Cubic MgTiAuLi from first principles

This crystal was modelled from MgTiAuAg (F-43m) by replacing Ag by Li.

How was it computed?
We optimised the atoms and lattice with plane-wave r2SCAN in our DFT code, keeping the symmetry. We then ran the hybrid HSE06 (VASP) on the result. For comparison we relaxed it with PBEsol (our DFT code) and the machine-learned potential PET-MAD-S 1.6.

Computing times, on virtual CPUs of a shared AMD EPYC server
Method | k-points | One run
r2SCAN (our DFT code) | 9×9×9 | 22 s on 1 CPU
PBEsol (our DFT code) | 9×9×9 | 13 s on 1 CPU
TM (VASP) | 9×9×9 | not given
r2SCAN+SOC (VASP) | 9×9×9 | not given
HSE06 (VASP) | 8×8×8 | not given
PET-MAD-S 1.6 | n/a | under 1 s on 1 CPU
PBEsol+DMFT (w2dynamics) | 16×16×16 | not given
One run is the wall time to compute the 4-atom cell from scratch, at fixed geometry with those k-points, plus any analysis of its bands, orbitals and charges, which differs between methods. HSE06 (VASP) takes its exact exchange from every second k-point along each axis. DMFT's k-points and times are for primitive cells, which can have fewer atoms, and one run covers its bands and all the iterations of its loop.

What does the calculation predict?
Band gap (eV): r2SCAN gives 0.60, HSE06 gives 0.73, PBEsol gives 0.56
Formation energy (eV/atom): r2SCAN gives −0.341, PBEsol gives −0.325, PET-MAD-S 1.6 gives −0.296
Volume per atom (Å³): r2SCAN gives 16.19, PBEsol gives 15.94, PET-MAD-S 1.6 gives 16.52
Bulk modulus (GPa): PBEsol gives 93, PET-MAD-S 1.6 gives 83
Harmonic-mean electron mass (m_e): r2SCAN gives 0.942, PBEsol gives 0.969
Harmonic-mean hole mass (m_e): r2SCAN gives 1.48, PBEsol gives 1.62
Shear modulus (GPa): PBEsol gives 61, PET-MAD-S 1.6 gives 40
Debye temperature from elasticity (K): PBEsol gives 381, PET-MAD-S 1.6 gives 312

In r2SCAN the gap is indirect; the valence edge is mainly Ti d; the conduction edge is mainly Ti d and Li s. Dynamical mean-field theory (PBEsol+DMFT in w2dynamics; U = 3.7 eV and J = 0.57 eV on Ti d) describes the paramagnet at 600 K. Such results depend on U and J, and a gap is typically 0.6 eV off. The paramagnet is an insulator, whose states are 60% Ti d just below the gap and 86% just above. It has a gap of about 0.5 eV and no large unscreened d moment.

What is known of its stability?
At 0 K, PBEsol finds no imaginary vibration at the zone centre.

Where are the atoms?
data_MgTiAuLi
_symmetry_space_group_name_H-M 'F-43m'
_symmetry_Int_Tables_number 216
_cell_length_a 6.374
_cell_length_b 6.374
_cell_length_c 6.374
_cell_angle_alpha 90
_cell_angle_beta 90
_cell_angle_gamma 90
loop_
_atom_site_label
_atom_site_fract_x
_atom_site_fract_y
_atom_site_fract_z
Mg1 0 0 0
Ti1 0 0 0.5
Li1 0.25 0.25 0.25
Au1 0.25 0.25 0.75